Trigonal In3Al5P6Sb2 from first principles

The starting structure is that of AlP (F-43m), with 1/4 of the P replaced by Sb and 3/8 of the Al replaced by In in one ordered arrangement.

How was it computed?
Our DFT code relaxed the cell in r2SCAN, with our DFT code's soft PAW datasets, plane waves to 500 eV, Gaussian smearing of 0.1 eV. A copy was also relaxed with PBEsol (our DFT code).

Computing times, on virtual CPUs of a shared AMD EPYC server
Method | k-points | One run
r2SCAN (our DFT code) | 8×8×8 | 2.4 min on 2 CPUs
PBEsol (our DFT code) | 8×8×8 | 2.7 min on 1 CPU
r2SCAN-L (VASP) | 8×8×8 | not given
r2SCAN+rVV10 (our DFT code) | 8×8×8 | 85 s on 2 CPUs
HSE06 (our DFT code) | 8×8×8 | 2.3 min on 16 CPUs
One run is the wall time to compute the 16-atom cell from scratch, at fixed geometry with those k-points, plus any analysis of its bands, orbitals and charges, which differs between methods.

The formation energy's elemental references include orthorhombic P. For the thermal conductivity, force constants were fitted to randomly displaced supercells, with k-meshes of their own, for the phonons' Boltzmann equation with three-phonon, four-phonon and isotope scattering. The crystal is perfect, ordered and at its 0 K volume, and conduction and scattering by electrons are left out. With r2SCAN or PBEsol, half of about 90 measured crystals came within a fifth and nine in ten within a factor of 2, not counting the softest and most anharmonic, for which no value is given. Where a gap was too narrow for Born charges, long-range dipole forces are left out, which in tests changed a value by up to about 10%. A random alloy can conduct several times less than an ordered one, and tens of times less if its masses differ widely. A learned potential lacks long-range dipole forces, and is typically 10 to 25% from DFT.

Where are the atoms?
The crystal is trigonal (R3m). Its primitive cell in fractional coordinates:
a, b, c = 4.091, 4.091, 27.112 Å; α, β, γ = 90°, 94.33°, 120°
Al 0.9996 0.9998 0.9995
Al 0.7422 0.3711 0.1133
Al 0.0049 0.5024 0.5073
Al 0.7629 0.8815 0.6444
Al 0.5055 0.2527 0.7582
P 0.6836 0.3418 0.0253
P 0.4261 0.713 0.1391
P 0.1785 0.0892 0.2677
P 0.4467 0.2234 0.6701
P 0.1891 0.5946 0.7837
P 0.9414 0.9707 0.9122
In 0.4894 0.7447 0.2341
In 0.2407 0.1204 0.3611
In 0.2524 0.6262 0.8787
Sb 0.9398 0.4699 0.4097
Sb 0.6972 0.8486 0.5458

What does the calculation predict?
Formation energy (eV/atom): r2SCAN gives −0.427, PBEsol gives −0.274
Volume per atom (Å³): r2SCAN gives 24.46, PBEsol gives 24.19
Mean lattice thermal conductivity at 300 K (W/(m K)): r2SCAN gives 14.5
Bulk modulus (GPa): PBEsol gives 67

It has no band gap in r2SCAN. With a new fit of force constants to other supercells, with denser k-meshes, and a denser mesh of phonons, r2SCAN gives a mean lattice thermal conductivity at 300 K of 12.4 W/(m K).

What is known of its stability?
At 0 K, r2SCAN finds no imaginary vibration at the zone centre, though PBEsol finds a vibration that is very soft or unstable.